Relaxed structures: TiTaNb2Co4

A uniaxial stress strained TiTaNb2Co4 along [001]. Positive strain is tensile. Indices refer to the conventional cell of the ordered crystal (Amm2). The atoms and the rest of the lattice relaxed, so that the only stress is the imposed one.

TiTaNb2Co4 (Amm2), relaxed in r2SCAN (VASP):
{"group": "Amm2", "cell": {"a": 4.157, "b": 6.629, "c": 7.902}, "sites": [["Co", "4d", 0, 0.2145, 0.7441], ["Co", "4e", 0.5, 0.2116, 0.5042], ["Nb", "2a", 0, 0, 0.0244], ["Nb", "2b", 0.5, 0, 0.2265], ["Ta", "2b", 0.5, 0, 0.7772], ["Ti", "2a", 0, 0, 0.4752]]}

TiTaNb2Co4 (Amm2), -1.6% uniaxial strain along [001], relaxed in PBEsol (VASP):
{"group": "Amm2", "cell": {"a": 4.172, "b": 6.573, "c": 7.762}, "sites": [["Co", "4d", 0, 0.2144, 0.7437], ["Co", "4e", 0.5, 0.2116, 0.5045], ["Nb", "2a", 0, 0, 0.0246], ["Nb", "2b", 0.5, 0, 0.2267], ["Ta", "2b", 0.5, 0, 0.7776], ["Ti", "2a", 0, 0, 0.4748]]}

TiTaNb2Co4 (Amm2), -0.8% uniaxial strain along [001], relaxed in PBEsol (VASP):
{"group": "Amm2", "cell": {"a": 4.159, "b": 6.554, "c": 7.825}, "sites": [["Co", "4d", 0, 0.2144, 0.7434], ["Co", "4e", 0.5, 0.2114, 0.5047], ["Nb", "2a", 0, 0, 0.0239], ["Nb", "2b", 0.5, 0, 0.2271], ["Ta", "2b", 0.5, 0, 0.7773], ["Ti", "2a", 0, 0, 0.4754]]}

TiTaNb2Co4 (Amm2), +0.8% uniaxial strain along [001], relaxed in PBEsol (VASP):
{"group": "Amm2", "cell": {"a": 4.13, "b": 6.52, "c": 7.951}, "sites": [["Co", "4d", 0, 0.2148, 0.7429], ["Co", "4e", 0.5, 0.2112, 0.5051], ["Nb", "2a", 0, 0, 0.0225], ["Nb", "2b", 0.5, 0, 0.2282], ["Ta", "2b", 0.5, 0, 0.7763], ["Ti", "2a", 0, 0, 0.477]]}

TiTaNb2Co4 (Amm2), +1.6% uniaxial strain along [001], relaxed in PBEsol (VASP):
{"group": "Amm2", "cell": {"a": 4.115, "b": 6.505, "c": 8.014}, "sites": [["Co", "4d", 0, 0.215, 0.7426], ["Co", "4e", 0.5, 0.2112, 0.5053], ["Nb", "2a", 0, 0, 0.0218], ["Nb", "2b", 0.5, 0, 0.2289], ["Ta", "2b", 0.5, 0, 0.7756], ["Ti", "2a", 0, 0, 0.4779]]}

TiTaNb2Co4 (Amm2), +1.6% uniaxial strain along [001], relaxed in r2SCAN (VASP):
{"group": "Amm2", "cell": {"a": 4.126, "b": 6.603, "c": 8.027}, "sites": [["Co", "4d", 0, 0.2149, 0.7436], ["Co", "4e", 0.5, 0.2114, 0.5046], ["Nb", "2a", 0, 0, 0.023], ["Nb", "2b", 0.5, 0, 0.2276], ["Ta", "2b", 0.5, 0, 0.7761], ["Ti", "2a", 0, 0, 0.4768]]}

TiTaNb2Co4 (Amm2), +1.6% uniaxial strain along [001], other dimensions held, relaxed in PBEsol (VASP):
{"group": "Amm2", "cell": {"a": 4.145, "b": 6.536, "c": 8.014}, "sites": [["Co", "4d", 0, 0.2145, 0.7427], ["Co", "4e", 0.5, 0.2111, 0.5052], ["Nb", "2a", 0, 0, 0.0222], ["Nb", "2b", 0.5, 0, 0.2285], ["Ta", "2b", 0.5, 0, 0.7758], ["Ti", "2a", 0, 0, 0.4777]]}
